Relaxed structures: BaPbSn2O6

In BaPbSn2O6, every Sn atom was replaced by Ti, Ge, Zr or Hf. Each began in the structure of BaPbSn2O6, and the atoms and the lattice relaxed within its symmetry.

BaPbSn2O6 (P4/mmm), unstable to distortion according to a learned potential, relaxed in r2SCAN+rVV10:
{"group": "P4/mmm", "cell": {"a": 4.092, "c": 8.176}, "sites": [["Ba", "1a", 0, 0, 0], ["O", "1c", 0.5, 0.5, 0], ["O", "1d", 0.5, 0.5, 0.5], ["O", "4i", 0, 0.5, 0.2529], ["Pb", "1b", 0, 0, 0.5], ["Sn", "2h", 0.5, 0.5, 0.2525]]}

BaPbTi2O6 (P4/mmm), unstable to distortion according to a learned potential, relaxed in r2SCAN+rVV10:
{"group": "P4/mmm", "cell": {"a": 3.956, "c": 7.898}, "sites": [["Ba", "1a", 0, 0, 0], ["O", "1c", 0.5, 0.5, 0], ["O", "1d", 0.5, 0.5, 0.5], ["O", "4i", 0, 0.5, 0.2539], ["Pb", "1b", 0, 0, 0.5], ["Ti", "2h", 0.5, 0.5, 0.2535]]}

BaPbGe2O6 (P4/mmm), relaxed in r2SCAN:
{"group": "P4/mmm", "cell": {"a": 3.882, "c": 7.747}, "sites": [["Ba", "1a", 0, 0, 0], ["Ge", "2h", 0.5, 0.5, 0.2539], ["O", "1c", 0.5, 0.5, 0], ["O", "1d", 0.5, 0.5, 0.5], ["O", "4i", 0, 0.5, 0.2547], ["Pb", "1b", 0, 0, 0.5]]}

BaPbGe2O6 (P4/mmm), relaxed in r2SCAN+rVV10:
{"group": "P4/mmm", "cell": {"a": 3.87, "c": 7.723}, "sites": [["Ba", "1a", 0, 0, 0], ["Ge", "2h", 0.5, 0.5, 0.2538], ["O", "1c", 0.5, 0.5, 0], ["O", "1d", 0.5, 0.5, 0.5], ["O", "4i", 0, 0.5, 0.2547], ["Pb", "1b", 0, 0, 0.5]]}

BaPbZr2O6 (P4/mmm), unstable to distortion according to a learned potential, relaxed in r2SCAN+rVV10:
{"group": "P4/mmm", "cell": {"a": 4.172, "c": 8.338}, "sites": [["Ba", "1a", 0, 0, 0], ["O", "1c", 0.5, 0.5, 0], ["O", "1d", 0.5, 0.5, 0.5], ["O", "4i", 0, 0.5, 0.2516], ["Pb", "1b", 0, 0, 0.5], ["Zr", "2h", 0.5, 0.5, 0.2525]]}

BaPbHf2O6 (P4/mmm), unstable to distortion according to a learned potential, relaxed in r2SCAN:
{"group": "P4/mmm", "cell": {"a": 4.156, "c": 8.306}, "sites": [["Ba", "1a", 0, 0, 0], ["Hf", "2h", 0.5, 0.5, 0.2526], ["O", "1c", 0.5, 0.5, 0], ["O", "1d", 0.5, 0.5, 0.5], ["O", "4i", 0, 0.5, 0.2518], ["Pb", "1b", 0, 0, 0.5]]}

BaPbHf2O6 (P4/mmm), unstable to distortion according to a learned potential, relaxed in r2SCAN+rVV10:
{"group": "P4/mmm", "cell": {"a": 4.144, "c": 8.282}, "sites": [["Ba", "1a", 0, 0, 0], ["Hf", "2h", 0.5, 0.5, 0.2525], ["O", "1c", 0.5, 0.5, 0], ["O", "1d", 0.5, 0.5, 0.5], ["O", "4i", 0, 0.5, 0.2518], ["Pb", "1b", 0, 0, 0.5]]}

BaPbTi2O6 (P4/mmm), held on the lattice of BaPbSn2O6, relaxed in r2SCAN:
{"group": "P4/mmm", "cell": {"a": 4.105, "c": 8.201}, "sites": [["Ba", "1a", 0, 0, 0], ["O", "1c", 0.5, 0.5, 0], ["O", "1d", 0.5, 0.5, 0.5], ["O", "4i", 0, 0.5, 0.2548], ["Pb", "1b", 0, 0, 0.5], ["Ti", "2h", 0.5, 0.5, 0.255]]}

BaPbTi2O6 (P4/mmm), held on the lattice of BaPbSn2O6, relaxed in PBEsol:
{"group": "P4/mmm", "cell": {"a": 4.098, "c": 8.188}, "sites": [["Ba", "1a", 0, 0, 0], ["O", "1c", 0.5, 0.5, 0], ["O", "1d", 0.5, 0.5, 0.5], ["O", "4i", 0, 0.5, 0.2537], ["Pb", "1b", 0, 0, 0.5], ["Ti", "2h", 0.5, 0.5, 0.2544]]}

BaPbTi2O6 (P4/mmm), held on the lattice of BaPbSn2O6, relaxed in r2SCAN+rVV10:
{"group": "P4/mmm", "cell": {"a": 4.092, "c": 8.176}, "sites": [["Ba", "1a", 0, 0, 0], ["O", "1c", 0.5, 0.5, 0], ["O", "1d", 0.5, 0.5, 0.5], ["O", "4i", 0, 0.5, 0.2546], ["Pb", "1b", 0, 0, 0.5], ["Ti", "2h", 0.5, 0.5, 0.2548]]}
